Relaxed structures: CrCl3

In a sheet of CrCl3, a fraction x of the Cl atoms was replaced by I. Every composition used one cell of 8 atoms with 6 of these sites, and the atoms and the in-plane lattice relaxed.

A sheet of Cr2ICl5, spin-polarized, relaxed in PBE (VASP):
8
Lattice="6.2655 -0.0872 0 -3.2082 5.3824 0 0 0 15.7441" pbc="T T F"
I 1.045 1.809 6.22
Cl 4.03 -0.035 6.613
Cl -2.045 3.472 6.613
Cr 3.146 1.728 7.915
Cr -0.076 3.589 7.915
Cl 1.927 3.337 9.167
Cl 2.319 -0.015 9.267
Cl -1.172 2.001 9.267

A sheet of CrI2Cl, spin-polarized, relaxed in PBE (VASP):
8
Lattice="6.7499 -0.1135 0 -3.4732 5.7888 0 0 0 15.9648" pbc="T T F"
I -2.21 3.721 6.282
I 1.176 1.97 6.435
Cl 0.762 5.7 6.763
Cr 3.418 1.81 7.982
Cr -0.093 3.837 7.982
Cl -1.278 2.166 9.202
I 2.159 3.672 9.53
I -1.051 5.728 9.682

A sheet of Cr2I5Cl, spin-polarized, relaxed in PBE (VASP):
8
Lattice="6.7928 -0.1058 0 -3.488 6.0415 0 0 0 16.0384" pbc="T T F"
I -2.255 3.906 6.391
I 1.164 2.06 6.528
I 0.939 5.957 6.528
Cr 3.425 1.959 8.054
Cr -0.104 3.949 8.054
Cl -1.343 2.325 9.306
I 2.115 3.754 9.646
I -1.004 5.981 9.646
